Cubic Ni4PbMn3O12 from first principles

The starting structure is that of Mn7PbO12 (Im-3), with the Mn on one of its sites replaced by Ni.

VASP relaxed the atoms and the lattice in PBE+U, with PBE PAW potentials (O, Mn_pv, Ni_pv, Pb_d), a 520 eV cutoff, Gaussian smearing of 0.05 eV, U = 3.9 eV on Mn d, U = 6.2 eV on Ni d and 4×4×4 k-points along the computed cell's own vectors. r2SCAN was run once at that geometry, with no U, from the same starting spins. The spins are collinear and spin–orbit coupling is left out, so no moment has an orbital part. An atom's moment is the part within a sphere round it, so the atoms' moments needn't add up to the cell's. In a test, such moments on V to Ni lay typically 0.2 to 0.4 μB from measured ordered moments. In a test, a search of spin orders like the one below ended with antiparallel spins for three in four known antiferromagnets, and with parallel ones for seven in eight ferromagnets.

Computing times, on virtual CPUs of a shared Intel Xeon server
Method | k-points | Work | Runs | Total CPU time
PBE+U (VASP) | 4×4×4 | 1 cell of 20 atoms, relaxed | 10 | 3.7 h
r2SCAN (VASP) | 4×4×4 | 1 cell of 20 atoms, fixed geometry | 1 | 15 min
A total includes any relaxation, mostly from another method's geometry, and further runs for band edges, spin states, other properties or references, whose cells and meshes can differ.

In a metal, r2SCAN tends to overstate moments. The PBE+U formation energy is against the pure elements, each relaxed by the same method but with no U on Mn or Ni. It includes the fitted corrections of Wang et al. (2021) that the Materials Project uses: −0.687 eV for each O, −1.668 eV for each Mn and −2.541 eV for each Ni. In a test on known compounds, such values lay typically 0.05 eV per atom from measured enthalpies, and over 0.18 in one case of ten. It doesn't show whether the crystal is stable against other compounds.

The crystal is cubic, Im-3 (No. 204), with a = 7.422 Å. These and the sites are of the conventional cell, and the computed one has 20 atoms.

Element | Site | Position | Spin moment in PBE+U (μB) | Spin moment in r2SCAN (μB)
O | 24g | 0, 0.1796, 0.3115 | −0.19 | −0.06
Mn | 6b | 0, 0, 1/2 | 3.89 | 3.74
Ni | 8c | 1/4, 1/4, 1/4 | 1.44 | 1.05
Pb | 2a | 0, 0, 0 | −0.15 | −0.12

Property | Method and value
Net spin moment of the 20-atom cell | PBE+U gives 15.10 μB, r2SCAN gives 15.00 μB
Formation energy | PBE+U gives −1.361 eV/atom
Volume | PBE+U gives 10.22 Å³ per atom

In PBE+U the state given has parallel spins, and no gap or one of under 0.1 eV. Its spins started with sizes of 5 μB on Mn and 3 μB on Ni. The crystal was first relaxed from a start with parallel spins, and two other patterns of signs were then tried at that geometry. The first state is the one given. The nearest other had antiparallel spins that don't cancel, with a net moment of 7.00 μB for this cell, and lay 77 meV per atom of Mn or Ni above it. An order that wasn't tried may lie lower. The relaxation kept the symmetry of the atoms and their starting spins. Any distortions of under 0.02 Å were then averaged out.